Relaxed structures: MgCdIn4O8

The amount of H in MgCdIn4O8 was varied, by putting it in place of one O atom (next to 1 Cd and 3 In) in cells of 28 and 14 atoms. In each cell the atoms and the lattice relaxed.

H substituting for O (next to 1 Cd and 3 In) in MgCdIn4O8 (F-43m), 6.25% H, relaxed in PBEsol (VASP):
28
Lattice="0 -4.5726 -4.5726 -0.029 4.5421 -4.5421 9.1216 -0.029 0.029" pbc="T T T"
O 0.931 0.945 -8.069
O 5.767 1.143 -7.895
Cd 2.226 2.223 -6.795
O 1.165 -1.225 -5.781
O 7.908 1.18 -5.753
In 3.418 -1.191 -5.681
In 5.685 1.104 -5.677
O 5.767 3.322 -5.716
O 5.598 -1.07 -5.572
O 3.517 0.981 -5.553
O 0.931 3.496 -5.517
Mg 0.005 0.019 -4.591
O 3.522 -1.063 -3.509
O 5.598 0.999 -3.502
In 7.964 -3.368 -3.418
In 5.688 -1.171 -3.402
O 7.923 -1.194 -3.378
In 3.418 1.109 -3.382
In 1.23 3.396 -3.396
H 7.936 3.413 -3.413
O 1.165 1.209 -3.347
O 3.386 3.333 -3.333
Cd 6.865 2.299 -2.299
In 7.964 -1.154 -1.204
O 3.34 1.17 -1.17
In 1.137 1.139 -1.139
O 8.068 0.98 -0.98
Mg 4.585 -0.008 0.008

H substituting for O (next to 1 Cd and 3 In) in MgCdIn4O8 (F-43m), 12.5% H, relaxed in PBEsol (VASP):
14
Lattice="-0.0386 4.5518 -4.5518 4.5518 4.5518 0.0386 4.5518 -0.0386 -4.5518" pbc="T T T"
O 5.512 5.512 -8.048
H 7.926 7.926 -7.926
Cd 6.822 6.822 -6.822
O 5.747 3.319 -5.747
O 3.319 5.747 -5.747
O 8.048 5.512 -5.512
O 5.512 8.048 -5.512
Mg 4.566 4.566 -4.566
In 3.412 1.185 -3.412
In 1.185 3.412 -3.412
O 3.376 3.376 -3.376
O 5.747 5.747 -3.319
In 3.412 3.412 -1.185
In 1.137 1.137 -1.137
